Relaxed structures: MgZrNb2O8

In MgZrNb2O8, one Zr atom in 4 was replaced by V, Y or Lu. All runs used one cell of 48 atoms, in which the atoms and the lattice relaxed.

MgZrNb2O8 (P2), relaxed in r2SCAN:
{"group": "P2", "cell": {"a": 4.816, "b": 5.701, "c": 5.082, "beta": 91.41}, "sites": [["Mg", "1d", 0.5, 0.3174, 0.5], ["Nb", "1a", 0, 0.1891, 0], ["Nb", "1b", 0, 0.8272, 0.5], ["O", "2e", 0.2142, 0.1034, 0.6897], ["O", "2e", 0.2229, 0.8891, 0.1843], ["O", "2e", 0.2612, 0.6167, 0.6585], ["O", "2e", 0.2673, 0.3849, 0.1578], ["Zr", "1c", 0.5, 0.6779, 0]]}

V substituting for Zr in MgZrNb2O8 (P2), 1 in 4, spin-polarized, relaxed in r2SCAN:
{"group": "C2", "cell": {"a": 13.801, "b": 11.364, "c": 9.547, "beta": 132.8}, "sites": [["Mg", "4c", 0.2472, 0.16, 0.7493], ["Mg", "4c", 0.2485, 0.1621, 0.2477], ["Nb", "4c", 0.0006, 0.0953, 0.7475], ["Nb", "4c", 0.0064, 0.5954, 0.2592], ["Nb", "4c", 0.2455, 0.4137, 0.9896], ["Nb", "4c", 0.2491, 0.4115, 0.5034], ["O", "4c", 0.0751, 0.1961, 0.6876], ["O", "4c", 0.078, 0.1934, 0.1961], ["O", "4c", 0.0783, 0.6909, 0.6931], ["O", "4c", 0.0815, 0.432, 0.7081], ["O", "4c", 0.0827, 0.6935, 0.2001], ["O", "4c", 0.0908, 0.9456, 0.229], ["O", "4c", 0.0936, 0.4461, 0.2327], ["O", "4c", 0.0951, 0.9437, 0.7358], ["O", "4c", 0.1514, 0.5492, 0.0025], ["O", "4c", 0.1531, 0.0516, 0.5133], ["O", "4c", 0.1587, 0.0515, 0.0163], ["O", "4c", 0.1623, 0.3146, 0.5492], ["O", "4c", 0.1625, 0.5555, 0.5188], ["O", "4c", 0.1699, 0.8082, 0.5486], ["O", "4c", 0.1705, 0.3083, 0.0498], ["O", "4c", 0.1712, 0.806, 0.053], ["V", "2b", 0, 0.3327, 0.5], ["Zr", "2a", 0, 0.3397, 0], ["Zr", "2a", 0, 0.8385, 0], ["Zr", "2b", 0, 0.841, 0.5]]}

V substituting for Zr in MgZrNb2O8 (P2), 1 in 4, spin-polarized, relaxed in PBEsol:
{"group": "C2", "cell": {"a": 13.761, "b": 11.33, "c": 9.529, "beta": 132.79}, "sites": [["Mg", "4c", 0.2473, 0.1596, 0.7493], ["Mg", "4c", 0.2486, 0.1621, 0.248], ["Nb", "4c", 0.001, 0.0944, 0.7482], ["Nb", "4c", 0.0063, 0.5949, 0.2595], ["Nb", "4c", 0.2446, 0.4139, 0.9885], ["Nb", "4c", 0.2494, 0.4117, 0.5034], ["O", "4c", 0.074, 0.1965, 0.6863], ["O", "4c", 0.0774, 0.1935, 0.1955], ["O", "4c", 0.0777, 0.6913, 0.6923], ["O", "4c", 0.0813, 0.4326, 0.7078], ["O", "4c", 0.0824, 0.6938, 0.1998], ["O", "4c", 0.0905, 0.9459, 0.2286], ["O", "4c", 0.0937, 0.4461, 0.2327], ["O", "4c", 0.0955, 0.9439, 0.7362], ["O", "4c", 0.1515, 0.5491, 0.0027], ["O", "4c", 0.1532, 0.051, 0.5133], ["O", "4c", 0.159, 0.0514, 0.0165], ["O", "4c", 0.1617, 0.3155, 0.5495], ["O", "4c", 0.1629, 0.5554, 0.5188], ["O", "4c", 0.1696, 0.8078, 0.5486], ["O", "4c", 0.1702, 0.3079, 0.0497], ["O", "4c", 0.1713, 0.8059, 0.0533], ["V", "2b", 0, 0.332, 0.5], ["Zr", "2a", 0, 0.3397, 0], ["Zr", "2a", 0, 0.8382, 0], ["Zr", "2b", 0, 0.8417, 0.5]]}

V substituting for Zr in MgZrNb2O8 (P2), 1 in 4, spin-polarized, relaxed in HSE06:
{"group": "C2", "cell": {"a": 13.756, "b": 11.347, "c": 9.52, "beta": 132.74}, "sites": [["Mg", "4c", 0.247, 0.1602, 0.7489], ["Mg", "4c", 0.2484, 0.1614, 0.2476], ["Nb", "4c", 0.0005, 0.0946, 0.7469], ["Nb", "4c", 0.0062, 0.5946, 0.2585], ["Nb", "4c", 0.246, 0.414, 0.9904], ["Nb", "4c", 0.2488, 0.4123, 0.5032], ["O", "4c", 0.0741, 0.1956, 0.6867], ["O", "4c", 0.0768, 0.1928, 0.195], ["O", "4c", 0.0772, 0.6902, 0.6924], ["O", "4c", 0.0815, 0.693, 0.199], ["O", "4c", 0.0818, 0.4313, 0.7087], ["O", "4c", 0.0911, 0.9451, 0.2293], ["O", "4c", 0.0931, 0.4457, 0.2323], ["O", "4c", 0.0946, 0.9432, 0.7352], ["O", "4c", 0.1516, 0.5493, 0.0013], ["O", "4c", 0.1535, 0.052, 0.5123], ["O", "4c", 0.1584, 0.0515, 0.0147], ["O", "4c", 0.1621, 0.5556, 0.5173], ["O", "4c", 0.1623, 0.3159, 0.5487], ["O", "4c", 0.1703, 0.8096, 0.5488], ["O", "4c", 0.171, 0.3097, 0.0504], ["O", "4c", 0.1713, 0.8073, 0.0532], ["V", "2b", 0, 0.3333, 0.5], ["Zr", "2a", 0, 0.3386, 0], ["Zr", "2a", 0, 0.8382, 0], ["Zr", "2b", 0, 0.8396, 0.5]]}

Y substituting for Zr in MgZrNb2O8 (P2), 1 in 4, spin-polarized, relaxed in r2SCAN:
{"group": "C2", "cell": {"a": 13.88, "b": 11.423, "c": 9.699, "beta": 132.67}, "sites": [["Mg", "4c", 0.2485, 0.6578, 0.7472], ["Mg", "4c", 0.2492, 0.1609, 0.7462], ["Nb", "4c", 0.0019, 0.5938, 0.7512], ["Nb", "4c", 0.0034, 0.095, 0.2573], ["Nb", "4c", 0.2484, 0.9128, 0.9958], ["Nb", "4c", 0.2492, 0.411, 0.4984], ["O", "4c", 0.0754, 0.6906, 0.1911], ["O", "4c", 0.0786, 0.6935, 0.696], ["O", "4c", 0.0792, 0.191, 0.1948], ["O", "4c", 0.0819, 0.19, 0.7019], ["O", "4c", 0.0895, 0.9454, 0.7281], ["O", "4c", 0.0901, 0.4426, 0.2288], ["O", "4c", 0.0924, 0.9435, 0.2312], ["O", "4c", 0.1004, 0.4522, 0.7495], ["O", "4c", 0.1502, 0.5483, 0.5087], ["O", "4c", 0.156, 0.0527, 0.0117], ["O", "4c", 0.1562, 0.0526, 0.513], ["O", "4c", 0.1604, 0.555, 0.022], ["O", "4c", 0.1701, 0.8101, 0.0503], ["O", "4c", 0.1702, 0.8081, 0.553], ["O", "4c", 0.1718, 0.3085, 0.0546], ["O", "4c", 0.181, 0.3037, 0.5556], ["Y", "2b", 0, 0.3467, 0.5], ["Zr", "2a", 0, 0.3358, 0], ["Zr", "2a", 0, 0.839, 0], ["Zr", "2b", 0, 0.84, 0.5]]}

Y substituting for Zr in MgZrNb2O8 (P2), 1 in 4, spin-polarized, relaxed in PBEsol:
{"group": "C2", "cell": {"a": 13.838, "b": 11.37, "c": 9.694, "beta": 132.72}, "sites": [["Mg", "4c", 0.2489, 0.6569, 0.7487], ["Mg", "4c", 0.2497, 0.16, 0.7475], ["Nb", "4c", 0.0011, 0.0948, 0.2522], ["Nb", "4c", 0.0041, 0.5938, 0.7562], ["Nb", "4c", 0.2482, 0.913, 0.9964], ["Nb", "4c", 0.2489, 0.4119, 0.4983], ["O", "4c", 0.0752, 0.6919, 0.1902], ["O", "4c", 0.078, 0.6939, 0.6955], ["O", "4c", 0.0789, 0.1922, 0.194], ["O", "4c", 0.0821, 0.19, 0.7024], ["O", "4c", 0.09, 0.4436, 0.2291], ["O", "4c", 0.09, 0.9458, 0.7281], ["O", "4c", 0.0931, 0.9441, 0.2323], ["O", "4c", 0.1008, 0.4527, 0.7478], ["O", "4c", 0.1512, 0.5483, 0.5086], ["O", "4c", 0.1538, 0.0509, 0.0109], ["O", "4c", 0.1561, 0.0522, 0.5125], ["O", "4c", 0.1586, 0.5537, 0.0205], ["O", "4c", 0.1694, 0.8088, 0.0495], ["O", "4c", 0.1708, 0.8083, 0.5542], ["O", "4c", 0.1712, 0.3082, 0.0532], ["O", "4c", 0.181, 0.3032, 0.556], ["Y", "2b", 0, 0.3452, 0.5], ["Zr", "2a", 0, 0.3375, 0], ["Zr", "2a", 0, 0.8411, 0], ["Zr", "2b", 0, 0.8398, 0.5]]}

Y substituting for Zr in MgZrNb2O8 (P2), 1 in 4, spin-polarized, relaxed in HSE06:
{"group": "C2", "cell": {"a": 13.837, "b": 11.421, "c": 9.668, "beta": 132.61}, "sites": [["Mg", "4c", 0.2482, 0.6582, 0.7464], ["Mg", "4c", 0.2491, 0.1606, 0.7459], ["Nb", "4c", 0.0018, 0.5927, 0.7507], ["Nb", "4c", 0.0035, 0.0939, 0.2576], ["Nb", "4c", 0.2488, 0.9134, 0.9961], ["Nb", "4c", 0.2493, 0.4117, 0.4987], ["O", "4c", 0.0741, 0.6896, 0.1899], ["O", "4c", 0.0771, 0.6928, 0.6944], ["O", "4c", 0.0781, 0.19, 0.1937], ["O", "4c", 0.0807, 0.1888, 0.7009], ["O", "4c", 0.0893, 0.9448, 0.7284], ["O", "4c", 0.0901, 0.442, 0.2289], ["O", "4c", 0.0916, 0.9429, 0.2307], ["O", "4c", 0.0996, 0.4516, 0.7491], ["O", "4c", 0.1507, 0.5487, 0.5078], ["O", "4c", 0.1562, 0.0531, 0.5119], ["O", "4c", 0.1575, 0.0537, 0.0118], ["O", "4c", 0.1615, 0.5558, 0.0212], ["O", "4c", 0.1705, 0.8098, 0.5533], ["O", "4c", 0.1705, 0.8121, 0.0508], ["O", "4c", 0.1719, 0.3101, 0.0545], ["O", "4c", 0.1818, 0.3052, 0.5563], ["Y", "2b", 0, 0.3453, 0.5], ["Zr", "2a", 0, 0.3348, 0], ["Zr", "2a", 0, 0.8374, 0], ["Zr", "2b", 0, 0.8393, 0.5]]}

Lu substituting for Zr in MgZrNb2O8 (P2), 1 in 4, spin-polarized, relaxed in r2SCAN:
{"group": "C2", "cell": {"a": 13.873, "b": 11.414, "c": 9.678, "beta": 132.76}, "sites": [["Lu", "2b", 0, 0.3399, 0.5], ["Mg", "4c", 0.2494, 0.6589, 0.749], ["Mg", "4c", 0.2498, 0.16, 0.7481], ["Nb", "4c", 0, 0.0947, 0.7491], ["Nb", "4c", 0.0031, 0.5942, 0.7539], ["Nb", "4c", 0.249, 0.4117, 0.4993], ["Nb", "4c", 0.2494, 0.413, 0.9989], ["O", "4c", 0.0767, 0.6914, 0.1925], ["O", "4c", 0.0784, 0.6931, 0.6953], ["O", "4c", 0.0789, 0.1919, 0.1946], ["O", "4c", 0.082, 0.1897, 0.7017], ["O", "4c", 0.0907, 0.4437, 0.2297], ["O", "4c", 0.0911, 0.945, 0.7301], ["O", "4c", 0.0922, 0.9438, 0.2313], ["O", "4c", 0.0964, 0.45, 0.7411], ["O", "4c", 0.1547, 0.5508, 0.5112], ["O", "4c", 0.1554, 0.0524, 0.5127], ["O", "4c", 0.1556, 0.0515, 0.0134], ["O", "4c", 0.1578, 0.5539, 0.0182], ["O", "4c", 0.1701, 0.8088, 0.0507], ["O", "4c", 0.1706, 0.8088, 0.553], ["O", "4c", 0.1712, 0.3088, 0.0527], ["O", "4c", 0.1784, 0.3051, 0.5551], ["Zr", "2a", 0, 0.3376, 0], ["Zr", "2a", 0, 0.8396, 0], ["Zr", "2b", 0, 0.8406, 0.5]]}

Lu substituting for Zr in MgZrNb2O8 (P2), 1 in 4, spin-polarized, relaxed in PBEsol:
{"group": "C2", "cell": {"a": 13.832, "b": 11.373, "c": 9.665, "beta": 132.77}, "sites": [["Lu", "2b", 0, 0.3397, 0.5], ["Mg", "4c", 0.2493, 0.6586, 0.7488], ["Mg", "4c", 0.2499, 0.1594, 0.7482], ["Nb", "4c", 0.0001, 0.0943, 0.7495], ["Nb", "4c", 0.0029, 0.5939, 0.7535], ["Nb", "4c", 0.249, 0.412, 0.4992], ["Nb", "4c", 0.2493, 0.4131, 0.9987], ["O", "4c", 0.0761, 0.6919, 0.1916], ["O", "4c", 0.0777, 0.6937, 0.6944], ["O", "4c", 0.0784, 0.1923, 0.1939], ["O", "4c", 0.082, 0.1899, 0.7015], ["O", "4c", 0.091, 0.4442, 0.2296], ["O", "4c", 0.0915, 0.9453, 0.7306], ["O", "4c", 0.0923, 0.9442, 0.2312], ["O", "4c", 0.0963, 0.4503, 0.7404], ["O", "4c", 0.1548, 0.5507, 0.5108], ["O", "4c", 0.155, 0.0519, 0.5122], ["O", "4c", 0.1556, 0.051, 0.0134], ["O", "4c", 0.1577, 0.5533, 0.0177], ["O", "4c", 0.1699, 0.8086, 0.0508], ["O", "4c", 0.1704, 0.8086, 0.553], ["O", "4c", 0.1708, 0.3085, 0.0525], ["O", "4c", 0.1784, 0.3048, 0.5551], ["Zr", "2a", 0, 0.3381, 0], ["Zr", "2a", 0, 0.84, 0], ["Zr", "2b", 0, 0.8412, 0.5]]}

Lu substituting for Zr in MgZrNb2O8 (P2), 1 in 4, spin-polarized, relaxed in HSE06:
{"group": "C2", "cell": {"a": 13.829, "b": 11.427, "c": 9.643, "beta": 132.62}, "sites": [["Lu", "2b", 0, 0.3409, 0.5], ["Mg", "4c", 0.2486, 0.6595, 0.7468], ["Mg", "4c", 0.2493, 0.1604, 0.7468], ["Nb", "4c", 0.0005, 0.5928, 0.748], ["Nb", "4c", 0.0031, 0.0934, 0.2572], ["Nb", "4c", 0.2492, 0.4118, 0.4994], ["Nb", "4c", 0.2494, 0.4136, 0.0002], ["O", "4c", 0.0747, 0.6895, 0.1908], ["O", "4c", 0.0769, 0.6928, 0.6936], ["O", "4c", 0.0775, 0.1901, 0.1936], ["O", "4c", 0.0805, 0.1889, 0.7002], ["O", "4c", 0.0903, 0.9445, 0.7302], ["O", "4c", 0.0906, 0.4424, 0.2292], ["O", "4c", 0.091, 0.9429, 0.23], ["O", "4c", 0.0963, 0.4498, 0.7432], ["O", "4c", 0.1535, 0.5507, 0.5096], ["O", "4c", 0.1553, 0.0529, 0.512], ["O", "4c", 0.1589, 0.0537, 0.0137], ["O", "4c", 0.161, 0.5554, 0.019], ["O", "4c", 0.1704, 0.8102, 0.5527], ["O", "4c", 0.1711, 0.8117, 0.0519], ["O", "4c", 0.1718, 0.3103, 0.0541], ["O", "4c", 0.1798, 0.3064, 0.5555], ["Zr", "2a", 0, 0.335, 0], ["Zr", "2a", 0, 0.8365, 0], ["Zr", "2b", 0, 0.8404, 0.5]]}
